Relaxed structures: Hf2RuSi2

One point defect at a time was put into Hf2RuSi2: Ru-on-Si antisite; Hf vacancy; Si interstitial. The perfect cell has 30 atoms. Its lattice was held, and the atoms relaxed.

A neutral Ru-on-Si antisite in Hf2RuSi2 (P4/mbm), 30-atom cell, relaxed in r2SCAN:
{"group": "Amm2", "cell": {"a": 12.304, "b": 8.879, "c": 8.879}, "sites": [["Hf", "2b", 0.5, 0, 0.3269], ["Hf", "2b", 0.5, 0, 0.6712], ["Hf", "4c", 0.1599, 0, 0.3263], ["Hf", "4c", 0.1716, 0, 0.6728], ["Hf", "4e", 0.5, 0.1724, 0.002], ["Hf", "8f", 0.1677, 0.1729, 0.0031], ["Ru", "2a", 0, 0, 0.8623], ["Ru", "4d", 0, 0.2457, 0.2508], ["Ru", "8f", 0.3309, 0.2485, 0.7484], ["Si", "2a", 0, 0, 0.1261], ["Si", "4c", 0.3318, 0, 0.1381], ["Si", "4c", 0.3355, 0, 0.8673], ["Si", "4d", 0, 0.1344, 0.5033], ["Si", "8f", 0.3342, 0.1347, 0.4965]]}

A neutral Ru-on-Si antisite in Hf2RuSi2 (P4/mbm), 30-atom cell, relaxed in PBEsol:
{"group": "Amm2", "cell": {"a": 12.214, "b": 8.849, "c": 8.849}, "sites": [["Hf", "2b", 0.5, 0, 0.3272], ["Hf", "2b", 0.5, 0, 0.671], ["Hf", "4c", 0.1603, 0, 0.3266], ["Hf", "4c", 0.1709, 0, 0.6725], ["Hf", "4e", 0.5, 0.1721, 0.002], ["Hf", "8f", 0.1671, 0.1726, 0.0025], ["Ru", "2a", 0, 0, 0.8624], ["Ru", "4d", 0, 0.2454, 0.2507], ["Ru", "8f", 0.3305, 0.2486, 0.7487], ["Si", "2a", 0, 0, 0.1267], ["Si", "4c", 0.3317, 0, 0.1382], ["Si", "4c", 0.3353, 0, 0.867], ["Si", "4d", 0, 0.1346, 0.5031], ["Si", "8f", 0.3339, 0.1351, 0.497]]}

A neutral Hf vacancy in Hf2RuSi2 (P4/mbm), 30-atom cell, relaxed in r2SCAN:
{"group": "Amm2", "cell": {"a": 12.304, "b": 8.879, "c": 8.879}, "sites": [["Hf", "2a", 0, 0, 0.3292], ["Hf", "4c", 0.3248, 0, 0.3277], ["Hf", "4c", 0.338, 0, 0.673], ["Hf", "4d", 0, 0.1724, 0.9927], ["Hf", "8f", 0.3303, 0.1721, 0.9976], ["Ru", "4e", 0.5, 0.2482, 0.7489], ["Ru", "8f", 0.1572, 0.2435, 0.2541], ["Si", "2b", 0.5, 0, 0.1408], ["Si", "2b", 0.5, 0, 0.8701], ["Si", "4c", 0.1588, 0, 0.8487], ["Si", "4c", 0.1636, 0, 0.1267], ["Si", "4e", 0.5, 0.1359, 0.4962], ["Si", "8f", 0.164, 0.1315, 0.5131]]}

A neutral Hf vacancy in Hf2RuSi2 (P4/mbm), 30-atom cell, relaxed in PBEsol:
{"group": "Amm2", "cell": {"a": 12.214, "b": 8.849, "c": 8.849}, "sites": [["Hf", "2a", 0, 0, 0.3298], ["Hf", "4c", 0.3242, 0, 0.328], ["Hf", "4c", 0.338, 0, 0.6729], ["Hf", "4d", 0, 0.1721, 0.9921], ["Hf", "8f", 0.33, 0.1719, 0.9974], ["Ru", "4e", 0.5, 0.248, 0.7488], ["Ru", "8f", 0.1574, 0.2432, 0.2547], ["Si", "2b", 0.5, 0, 0.1417], ["Si", "2b", 0.5, 0, 0.8702], ["Si", "4c", 0.1578, 0, 0.847], ["Si", "4c", 0.1633, 0, 0.1263], ["Si", "4e", 0.5, 0.1361, 0.4959], ["Si", "8f", 0.1636, 0.1318, 0.5138]]}

A neutral Si interstitial in Hf2RuSi2 (P4/mbm), 30-atom cell, relaxed in r2SCAN:
{"group": "P4/m", "cell": {"a": 6.279, "c": 12.304}, "sites": [["Hf", "4j", 0.1895, 0.3558, 0], ["Hf", "8l", 0.1731, 0.3288, 0.3371], ["Ru", "1b", 0, 0, 0.5], ["Ru", "1d", 0.5, 0.5, 0.5], ["Ru", "2g", 0, 0, 0.1792], ["Ru", "2h", 0.5, 0.5, 0.1709], ["Si", "1a", 0, 0, 0], ["Si", "4k", 0.1348, 0.6351, 0.5], ["Si", "8l", 0.1364, 0.6339, 0.1716]]}

A neutral Si interstitial in Hf2RuSi2 (P4/mbm), 30-atom cell, relaxed in PBEsol:
{"group": "P4/m", "cell": {"a": 6.257, "c": 12.214}, "sites": [["Hf", "4j", 0.1896, 0.3566, 0], ["Hf", "8l", 0.173, 0.3292, 0.3372], ["Ru", "1b", 0, 0, 0.5], ["Ru", "1d", 0.5, 0.5, 0.5], ["Ru", "2g", 0, 0, 0.1808], ["Ru", "2h", 0.5, 0.5, 0.1713], ["Si", "1a", 0, 0, 0], ["Si", "4k", 0.135, 0.6354, 0.5], ["Si", "8l", 0.1364, 0.6346, 0.1715]]}
